Relaxed structures: Cu2GaAlO4

Films of Cu2GaAlO4 with (11-20) faces were cut to different thicknesses. Each has the bulk's composition, and bare surfaces. The in-plane lattice was held at the bulk's, and all atoms relaxed.

The (11-20) surface of Cu2GaAlO4 (P-3m1), 4.4 Å film, relaxed in PBE:
24
Lattice="11.4805 0 0 0 5.1067 0 0 0 15.9483" pbc="T T F"
O 6.765 1.042 6.414
O 4.715 4.064 6.414
Cu 8.645 1.113 6.54
O 10.529 1.076 6.502
O 0.951 4.03 6.502
Cu 2.835 3.994 6.54
Ga 5.74 2.553 6.576
Al 0 2.553 6.703
Al 0 0 7.974
Ga 5.74 0 7.974
O 1.002 1.598 7.974
Cu 2.847 1.627 7.974
O 4.68 1.593 7.974
O 6.8 3.513 7.974
Cu 8.633 3.48 7.974
O 10.478 3.509 7.974
Al 0 2.553 9.246
Cu 8.645 1.113 9.408
O 10.529 1.076 9.447
Ga 5.74 2.553 9.372
O 0.951 4.03 9.447
Cu 2.835 3.994 9.408
O 6.765 1.042 9.535
O 4.715 4.064 9.535

The (11-20) surface of Cu2GaAlO4 (P-3m1), 5.9 Å film, relaxed in PBE:
32
Lattice="11.4805 0 0 0 5.1067 0 0 0 17.4225" pbc="T T F"
O 6.766 1.054 6.344
O 4.714 4.052 6.344
Cu 8.644 1.124 6.513
O 10.531 1.106 6.469
O 0.95 4.001 6.469
Cu 2.837 3.982 6.513
Ga 5.74 2.553 6.683
Al 0 2.553 6.885
Al 0 0 7.658
Ga 5.74 0 7.695
O 1 1.551 8.009
O 4.698 1.591 7.988
O 6.783 3.516 7.988
O 10.481 3.556 8.009
Cu 2.852 1.581 8.051
Cu 8.628 3.526 8.051
O 6.783 0.963 9.434
Cu 8.628 0.972 9.371
O 10.481 1.002 9.414
O 1 4.104 9.414
Cu 2.852 4.134 9.371
O 4.698 4.144 9.434
Ga 5.74 2.553 9.727
Al 0 2.553 9.764
Al 0 0 10.537
Ga 5.74 0 10.739
Cu 2.837 1.429 10.909
Cu 8.644 3.678 10.909
O 0.95 1.447 10.953
O 10.531 3.659 10.953
O 4.714 1.499 11.079
O 6.766 3.608 11.079

The (11-20) surface of Cu2GaAlO4 (P-3m1), 7.4 Å film, relaxed in PBE:
40
Lattice="11.4805 0 0 0 5.1067 0 0 0 18.8967" pbc="T T F"
O 6.768 1.032 6.365
O 4.713 4.075 6.365
Cu 8.65 1.1 6.54
O 10.537 1.068 6.532
O 0.944 4.038 6.532
Cu 2.831 4.007 6.54
Ga 5.74 2.553 6.576
Al 0 2.553 6.796
Ga 5.74 0 7.829
Al 0 0 7.904
O 4.693 1.64 7.945
O 6.788 3.466 7.945
O 0.989 1.642 8.034
Cu 2.847 1.665 8.047
Cu 8.633 3.441 8.047
O 10.491 3.465 8.034
O 6.755 0.879 9.448
Cu 8.637 0.894 9.448
O 10.527 0.877 9.448
Al 0 2.553 9.448
Ga 5.74 2.553 9.448
O 0.954 4.23 9.448
Cu 2.843 4.212 9.448
O 4.725 4.228 9.448
O 0.989 1.642 10.862
Cu 2.847 1.665 10.85
Cu 8.633 3.441 10.85
O 10.491 3.465 10.862
Al 0 0 10.993
O 4.693 1.64 10.952
O 6.788 3.466 10.952
Ga 5.74 0 11.068
Al 0 2.553 12.1
Ga 5.74 2.553 12.321
Cu 8.65 1.1 12.356
O 10.537 1.068 12.365
O 0.944 4.038 12.365
Cu 2.831 4.007 12.356
O 6.768 1.032 12.532
O 4.713 4.075 12.532
